Relaxed structures: TaAu

The outermost plane of Ta on both faces of a (101) film of TaAu was replaced by V, Zr or Nb. The film has 10 atoms in its cell. They relaxed, at the in-plane lattice that an earlier step gave it.

A (101) film of TaAu, about 12 Å thick ({111} on the underlying cubic axes), relaxed in PBEsol:
10
Lattice="5.0262 0 0 0 2.8682 0 0 0 22.4214" pbc="T T F"
Au 0.874 1.434 6.484
Ta 3.339 0 6.629
Ta 1.734 0 8.839
Au 4.247 1.434 8.892
Ta 0.116 0 11.211
Au 2.629 1.434 11.211
Au 1.011 1.434 13.53
Ta 3.524 0 13.582
Ta 1.919 0 15.792
Au 4.384 1.434 15.938

A (101) film of TaAu, about 12 Å thick ({111} on the underlying cubic axes), relaxed in r2SCAN:
10
Lattice="5.0262 0 0 0 2.8682 0 0 0 22.4214" pbc="T T F"
Au 0.866 1.434 6.412
Ta 3.337 0 6.584
Ta 1.737 0 8.811
Au 4.25 1.434 8.868
Ta 0.116 0 11.211
Au 2.629 1.434 11.211
Ta 3.521 0 13.611
Au 1.008 1.434 13.554
Ta 1.921 0 15.837
Au 4.392 1.434 16.009

A (101) film of TaAu, about 12 Å thick ({111} on the underlying cubic axes), with V for the outermost Ta, spin-polarized, relaxed in PBEsol:
10
Lattice="5.0262 0 0 0 2.8682 0 0 0 22.4541" pbc="T T F"
Au 0.927 1.434 6.557
V 3.369 0 6.702
Ta 1.77 0 8.835
Au 4.277 1.434 8.921
Ta 0.116 0 11.227
Au 2.629 1.434 11.227
Au 0.981 1.434 13.533
Ta 3.489 0 13.619
V 1.889 0 15.752
Au 4.331 1.434 15.897

A (101) film of TaAu, about 12 Å thick ({111} on the underlying cubic axes), with V for the outermost Ta, spin-polarized, relaxed in r2SCAN (doubtful):
10
Lattice="5.0262 0 0 0 2.8682 0 0 0 22.4541" pbc="T T F"
Au 1.064 1.434 6.486
V 3.533 0 6.58
Ta 1.742 0 8.843
Au 4.262 1.434 8.893
Ta 0.116 0 11.227
Au 2.629 1.434 11.227
Ta 3.516 0 13.611
Au 0.996 1.434 13.561
V 1.725 0 15.874
Au 4.194 1.434 15.968

A (101) film of TaAu, about 12 Å thick ({111} on the underlying cubic axes), with Zr for the outermost Ta, relaxed in PBEsol:
10
Lattice="5.0262 0 0 0 2.8682 0 0 0 22.4541" pbc="T T F"
Zr 3.425 0 6.459
Au 0.933 1.434 6.532
Ta 1.705 0 8.89
Au 4.226 1.434 8.901
Ta 0.116 0 11.227
Au 2.629 1.434 11.227
Ta 3.553 0 13.564
Au 1.032 1.434 13.553
Au 4.325 1.434 15.922
Zr 1.833 0 15.995

A (101) film of TaAu, about 12 Å thick ({111} on the underlying cubic axes), with Zr for the outermost Ta, relaxed in r2SCAN:
10
Lattice="5.0262 0 0 0 2.8682 0 0 0 22.4541" pbc="T T F"
Zr 3.444 0 6.388
Au 0.95 1.434 6.466
Ta 1.708 0 8.87
Au 4.231 1.434 8.87
Ta 0.116 0 11.227
Au 2.629 1.434 11.227
Ta 3.55 0 13.584
Au 1.027 1.434 13.584
Au 4.309 1.434 15.988
Zr 1.814 0 16.066

A (101) film of TaAu, about 12 Å thick ({111} on the underlying cubic axes), with Nb for the outermost Ta, relaxed in PBEsol:
10
Lattice="5.0262 0 0 0 2.8682 0 0 0 22.4541" pbc="T T F"
Au 0.874 1.434 6.521
Nb 3.341 0 6.635
Ta 1.735 0 8.845
Au 4.245 1.434 8.917
Ta 0.116 0 11.227
Au 2.629 1.434 11.227
Au 1.013 1.434 13.537
Ta 3.523 0 13.609
Nb 1.917 0 15.819
Au 4.384 1.434 15.933

A (101) film of TaAu, about 12 Å thick ({111} on the underlying cubic axes), with Nb for the outermost Ta, relaxed in r2SCAN:
10
Lattice="5.0262 0 0 0 2.8682 0 0 0 22.4541" pbc="T T F"
Au 0.872 1.434 6.45
Nb 3.344 0 6.583
Ta 1.742 0 8.815
Au 4.254 1.434 8.895
Ta 0.116 0 11.227
Au 2.629 1.434 11.227
Ta 3.516 0 13.64
Au 1.005 1.434 13.559
Nb 1.914 0 15.871
Au 4.386 1.434 16.004
